Cubic Pd4AlGa3 from first principles

This crystal was built from PdAl (Pm-3m) by replacing 75% of the Al by Ga in an ordered pattern.

How was it computed?
We optimised the atoms and lattice with plane-wave r2SCAN in our DFT code, keeping the symmetry. For comparison we relaxed it with the hybrid HSE06 (our DFT code), PBEsol (our DFT code) and the machine-learned potential MACE-MPA-0.

Computing times, on virtual CPUs of a shared AMD EPYC server
Method | k-points | One run
r2SCAN (our DFT code) | 8×8×8 | 32 s on 1 CPU
PBEsol (our DFT code) | 8×8×8 | 19 s on 1 CPU
r2SCAN+rVV10 (our DFT code) | 8×8×8 | 18 s on 1 CPU
MS-PBEl (VASP) | 8×8×8 | not given
HSE06 (our DFT code) | 7×7×7 | 43 s on 6 CPUs
MACE-MPA-0 | n/a | under 1 s on 1 CPU
One run is the wall time to compute the 8-atom cell from scratch, at fixed geometry with those k-points, plus any analysis of its bands, orbitals and charges, which differs between methods.

HSE06 tends to make a metal's bands too wide and its moments too large, so a GGA is often nearer to measurement. The density of states is a broadened average over interpolated bands, and can be 20% or more from the value at the Fermi level itself.

Where are the atoms?
data_Pd4AlGa3
_symmetry_space_group_name_H-M 'Im-3m'
_symmetry_Int_Tables_number 229
_cell_length_a 6.133
_cell_length_b 6.133
_cell_length_c 6.133
_cell_angle_alpha 90
_cell_angle_beta 90
_cell_angle_gamma 90
loop_
_atom_site_label
_atom_site_fract_x
_atom_site_fract_y
_atom_site_fract_z
Ga1 0 0 0.5
Al1 0 0 0
Pd1 0.25 0.25 0.25

What is known of its stability?
At 0 K, r2SCAN finds no imaginary vibration at the zone centre.

What does the calculation predict?
Property | r2SCAN | HSE06 | PBEsol | MACE-MPA-0
Formation energy (eV/atom) | −0.640 | −0.812 | −0.670 | −0.644
Volume per atom (Å³) | 14.42 | 14.46 | 14.27 | 14.76
Bulk modulus (GPa) | n/a | 156 | 161 | 133
Density of states within 0.4 eV of E_F (states/eV per atom) | 0.33 | 0.29 | 0.35 | n/a
Shear modulus (GPa) | n/a | 42 | n/a | 18
Debye temperature from elasticity (K) | n/a | 290 | n/a | 191

It has no band gap in r2SCAN, and the states at the Fermi level are mainly Pd d and Ga p. It has none in HSE06 either.